Monoclinic Co3P2O8 from first principles

The starting structure is Materials Project mp-19264.

VASP relaxed the atoms and the lattice in PBE+U, with PBE PAW potentials (O, P, Co), a 520 eV cutoff, Gaussian smearing of 0.05 eV, U = 3.32 eV on Co d and 5×3×3 k-points along the computed cell's own vectors. r2SCAN was run once at that geometry, with no U, from the same starting spins. The spins are collinear and spin–orbit coupling is left out, so no moment has an orbital part. An atom's moment is the part within a sphere round it, so the atoms' moments needn't add up to the cell's. In a test, such moments on V to Ni lay typically 0.2 to 0.4 μB from measured ordered moments. In a test, a search of spin orders like the one below ended with antiparallel spins for three in four known antiferromagnets, and with parallel ones for seven in eight ferromagnets.

Computing times, on virtual CPUs of a shared Intel Xeon server
Method | k-points | Work | Runs | Total CPU time
PBE+U (VASP) | 5×3×3 | 1 cell of 26 atoms, relaxed | 8 | 13 h
r2SCAN (VASP) | 5×3×3 | 1 cell of 26 atoms, fixed geometry | 1 | 6.1 h
A total includes any relaxation, mostly from another method's geometry, and further runs for band edges, spin states, other properties or references, whose cells and meshes can differ.

The PBE+U formation energy is against the pure elements, each relaxed by the same method but with no U on Co. It includes the fitted corrections of Wang et al. (2021) that the Materials Project uses: −0.687 eV for each O and −1.638 eV for each Co. In a test on known compounds, such values lay typically 0.05 eV per atom from measured enthalpies, and over 0.18 in one case of ten. It doesn't show whether the crystal is stable against other compounds.

Net spin moment of the 26-atom cell: PBE+U gives 6.00 μB, r2SCAN gives 6.00 μB
Formation energy: PBE+U gives −2.177 eV/atom
Volume: PBE+U gives 12.70 Å³ per atom

In PBE+U the state given has antiparallel spins that don't cancel, and a gap at the computed k-points. Its spins started with sizes of 4 μB on Co. The crystal was first relaxed from a start with parallel spins, and two other patterns of signs were then tried at that geometry. The lower lay 60 meV per atom of Co below the first state, so it was relaxed in its turn and is the one given. The first had parallel spins, with a net moment of 18.00 μB for this cell. An order that wasn't tried may lie lower. The relaxation kept the symmetry of the atoms and their starting spins. Any distortions of under 0.02 Å were then averaged out.

The crystal is monoclinic, P21/c (No. 14), with a = 5.085 Å, b = 8.439 Å, c = 8.912 Å, β = 120.3°. These and the sites are of the conventional cell, and the computed one has 26 atoms.

Element | Site | Position | Spin moment in PBE+U (μB) | Spin moment in r2SCAN (μB)
O | 4e | 0.3140, 0.0788, 0.3585 | 0.07 | 0.09
O | 4e | 0.2323, 0.1429, 0.0570 | 0.01 | 0.01
O | 4e | 0.8158, 0.1954, 0.1292 | 0.01 | 0.01
O | 4e | 0.3128, 0.3622, 0.2585 | 0.02 | 0.02
P | 4e | 0.1637, 0.1940, 0.2004 | 0.00 | 0.00
Co | 4e | 0.5195, 0.3598, 0.1128 | 2.73 | 2.68
Co | 2b | 1/2, 0, 0 | −2.78 | −2.74

The measured ordered moment of Co is 3.49 μB at 4 K (Forsyth et al., 1988; it includes the orbital moment), while PBE+U gives 2.78 μB.